Relaxed structures: Cu2GeS3

The amount of Si in Cu2GeS3 was varied, by putting it in place of one Cu atom in cells of 30 and 12 atoms. In each cell the atoms and the lattice relaxed.

Cu2GeS3 (Imm2), relaxed in LDA (CP2K):
{"group": "Imm2", "cell": {"a": 3.711, "b": 10.925, "c": 5.17}, "sites": [["Cu", "4d", 0, 0.3335, 0.9989], ["Ge", "2a", 0, 0, 0.0296], ["S", "2b", 0, 0.5, 0.256], ["S", "4d", 0, 0.1693, 0.2592]]}

Si substituting for Cu in Cu2GeS3 (Imm2), 10% Si, relaxed in r2SCAN (our DFT code):
30
Lattice="-6.0987 -5.598 2.5457 -5.9732 5.4631 2.5247 -8.0666 -0.0714 -5.108" pbc="T T T"
S -10.114 -0.089 -3.9
S -6.318 -0.066 -3.904
Cu -10.009 -1.979 -2.591
Si -13.901 1.724 -2.551
Cu -10.056 1.839 -2.621
Cu -14.077 -1.973 -2.44
S -15.744 1.676 -1.54
S -12.013 -2.102 -1.422
S -16.105 -1.916 -1.4
S -8.148 1.735 -1.365
S -12.065 1.753 -1.361
S -8.112 -1.922 -1.328
Ge -3.897 0.046 -0.164
Ge -12.09 -0.304 -0.147
Cu -8.137 -3.764 -0.012
Ge -8.152 -0.077 0.013
Cu -7.97 3.505 0.025
Cu -12.237 -3.862 0.062
Ge -16.024 -0.168 0.106
Cu -12.098 3.635 0.066
S -10.15 -3.769 1.108
S -10.019 3.652 1.131
S -13.83 -0.228 1.227
S -10.262 -0.111 1.158
S -5.926 3.524 1.209
S -6.222 -3.735 1.258
S -5.705 0.006 1.314
Cu -10.642 1.831 2.209
Ge -6.172 -5.554 2.539
Cu -9.998 -1.953 2.531

Si substituting for Cu in Cu2GeS3 (Imm2), 10% Si, relaxed in PBEsol (our DFT code):
30
Lattice="-5.9549 -5.5198 2.5234 -5.9177 5.4802 2.5038 -7.9269 -0.0088 -5.0487" pbc="T T T"
S -9.971 -0.017 -3.839
Cu -9.953 1.87 -2.582
Cu -9.851 -1.868 -2.533
Cu -13.849 -1.837 -2.46
Si -13.828 1.823 -2.53
S -15.696 1.794 -1.451
S -12.042 -5.508 -1.35
S -11.834 -1.965 -1.404
S -15.853 -1.848 -1.411
S -8.019 1.829 -1.386
S -11.954 1.86 -1.374
S -7.933 -1.87 -1.334
Ge -3.873 0.056 -0.167
Ge -11.878 -0.164 -0.112
Ge -8.026 -0.002 -0.052
Cu -11.966 -3.725 0.048
Cu -7.892 -3.67 0.029
Cu -7.924 3.579 0.031
Cu -11.902 3.722 0.016
Ge -15.773 -0.147 0.117
S -9.92 -3.655 1.079
S -9.916 3.641 1.144
S -5.919 -3.646 1.178
S -10.007 -0.027 1.193
S -5.814 0.036 1.246
S -5.917 3.563 1.186
S -13.634 -0.083 1.26
Ge -6.016 -5.421 2.538
Cu -9.895 -1.88 2.509
Cu -9.884 1.825 2.494

Si substituting for Cu in Cu2GeS3 (Imm2), 10% Si, relaxed in r2SCAN+rVV10 (our DFT code):
30
Lattice="-6.0841 -5.5658 2.5191 -5.9776 5.4517 2.4978 -8.0554 -0.0571 -5.0437" pbc="T T T"
S -6.274 -0.044 -3.884
S -10.109 -0.075 -3.839
Cu -9.988 -1.969 -2.55
Cu -10.058 1.847 -2.575
Si -13.917 1.73 -2.514
Cu -14.061 -1.93 -2.407
S -15.769 1.68 -1.511
S -11.996 -2.076 -1.414
S -16.085 -1.88 -1.372
S -8.137 1.742 -1.352
S -8.079 -1.89 -1.315
S -12.069 1.766 -1.347
Ge -3.893 0.053 -0.161
Ge -12.067 -0.281 -0.144
Cu -8.125 -3.731 -0.006
Ge -8.143 -0.057 0.026
Ge -0.081 0.047 0.004
Cu -7.962 3.511 0.032
Cu -12.212 -3.827 0.07
Ge -16.003 -0.152 0.142
Cu -12.071 3.653 0.059
S -10.133 -3.728 1.093
S -10.006 3.65 1.113
S -6.211 -3.705 1.243
S -13.809 -0.196 1.217
S -10.239 -0.093 1.159
S -5.937 3.517 1.193
S -5.74 0.004 1.27
Cu -10.595 1.84 2.217
Cu -9.997 -1.928 2.525

Si substituting for Cu in Cu2GeS3 (Imm2), 10% Si, relaxed in HSE06 (our DFT code):
30
Lattice="-6.1465 -5.6394 2.5856 -5.9864 5.4646 2.5592 -8.0994 -0.0941 -5.1641" pbc="T T T"
S -10.16 -0.116 -3.983
S -6.393 -0.097 -3.956
Cu -10.084 1.838 -2.654
Cu -10.042 -2.018 -2.616
Si -13.945 1.687 -2.575
Cu -14.145 -2.062 -2.435
S -15.77 1.622 -1.557
S -12.062 -2.118 -1.428
S -16.175 -1.94 -1.389
S -12.132 1.688 -1.368
S -8.191 1.709 -1.35
S -8.155 -1.951 -1.306
Ge -12.143 -0.339 -0.158
Ge -3.924 0.044 -0.16
Cu -8.194 -3.818 0.015
Ge -8.215 -0.103 -0.02
Ge -0.085 0.022 -0.008
Cu -8.012 3.505 0.037
Cu -12.325 -3.913 0.074
Ge -16.09 -0.201 0.115
Cu -12.151 3.633 0.104
S -10.302 -0.135 1.129
S -10.219 -3.832 1.155
S -13.875 -0.274 1.206
S -10.062 3.659 1.193
S -6.264 -3.825 1.296
S -5.732 0.023 1.304
S -5.938 3.529 1.266
Cu -10.666 1.795 2.276
Cu -10.028 -1.985 2.565

Si substituting for Cu in Cu2GeS3 (Imm2), 10% Si, relaxed in LDA (CP2K):
30
Lattice="-5.907 -5.4586 2.4924 -5.8801 5.4316 2.4751 -7.8672 -0.0021 -4.9824" pbc="T T T"
S -9.895 -0.009 -3.798
Ge -13.819 -5.358 -2.456
Cu -9.776 -1.833 -2.488
Si -13.737 1.813 -2.5
Cu -9.885 1.853 -2.537
Cu -13.743 -1.806 -2.438
S -11.75 -1.924 -1.38
S -15.732 -1.82 -1.392
S -15.589 1.789 -1.41
S -11.873 1.849 -1.357
S -7.956 1.814 -1.362
S -7.865 -1.83 -1.305
Ge -3.845 0.056 -0.154
Ge -11.799 -0.148 -0.101
Cu -7.83 -3.632 0.031
Ge -7.979 0.013 -0.046
Cu -7.866 3.557 0.039
Cu -11.817 3.694 0.017
Cu -11.869 -3.675 0.054
Ge -15.653 -0.142 0.098
S -9.84 -3.617 1.076
S -17.79 -0.005 1.13
S -9.847 3.618 1.139
S -5.869 -3.618 1.161
S -13.563 -0.064 1.227
S -9.931 -0.013 1.173
S -5.802 0.036 1.205
S -5.883 3.544 1.175
Cu -9.826 -1.855 2.484
Cu -9.795 1.817 2.482

Si substituting for Cu in Cu2GeS3 (Imm2), 25% Si, relaxed in r2SCAN (our DFT code):
12
Lattice="-2.0094 -6.0558 3.3238 1.7751 -5.5239 -2.3658 3.531 -0.3812 5.5268" pbc="T T T"
Si -0.013 -3.767 0.222
Cu -0.067 -7.693 0.722
S 1.802 -3.745 1.297
S 1.709 -7.769 2.073
Cu 1.584 -2.171 2.919
Ge 5.232 -5.954 3.11
Cu 1.635 -9.711 3.24
Ge 1.443 -5.848 3.336
S 3.558 -2.576 4.232
S 3.558 -9.598 4.544
S -0.308 -6.395 4.864
S 3.382 -6.188 4.884

Si substituting for Cu in Cu2GeS3 (Imm2), 25% Si, relaxed in PBEsol (our DFT code):
12
Lattice="-2.2917 -5.7406 3.2958 1.6472 -5.2101 -2.526 3.3047 -0.1489 5.4304" pbc="T T T"
Si -0.068 -3.582 0.168
Cu -0.386 -7.358 0.601
S 1.777 -3.541 1.225
S 1.406 -7.227 1.893
Ge 4.712 -5.237 2.822
Cu 1.365 -2.011 2.866
Cu 1.265 -9.113 3.085
Ge 0.968 -5.283 3.144
S 3.333 -2.158 4.079
S 2.935 -5.683 4.628
S -0.726 -5.975 4.735
S 1.545 -3.824 6.89

Si substituting for Cu in Cu2GeS3 (Imm2), 25% Si, relaxed in r2SCAN+rVV10 (our DFT code):
12
Lattice="-2.2071 -5.8929 3.3179 1.6905 -5.3463 -2.4654 3.3646 -0.2363 5.4514" pbc="T T T"
Si -0.042 -3.679 0.204
Cu -0.283 -7.518 0.654
S 1.788 -3.631 1.259
S 1.503 -7.439 1.977
Ge 4.839 -5.555 2.885
Cu 1.417 -2.049 2.869
Cu 1.373 -9.37 3.134
Ge 1.116 -5.528 3.234
S 3.397 -2.353 4.136
S 3.073 -5.898 4.724
S -0.617 -6.155 4.765
S 1.624 -3.942 6.891

Si substituting for Cu in Cu2GeS3 (Imm2), 25% Si, relaxed in LDA (CP2K):
12
Lattice="-2.2629 -5.7141 3.2644 1.639 -5.1872 -2.4955 3.2875 -0.1569 5.3808" pbc="T T T"
Si -0.07 -3.56 0.171
Cu -0.389 -7.314 0.6
S 1.762 -3.528 1.218
S 1.402 -7.207 1.874
Ge 4.703 -5.23 2.808
Cu 1.374 -1.998 2.841
Cu 1.271 -9.075 3.069
Ge 0.984 -5.292 3.11
S 3.311 -2.149 4.046
S 2.931 -5.662 4.589
S -0.694 -5.948 4.69
S 1.537 -3.807 6.827
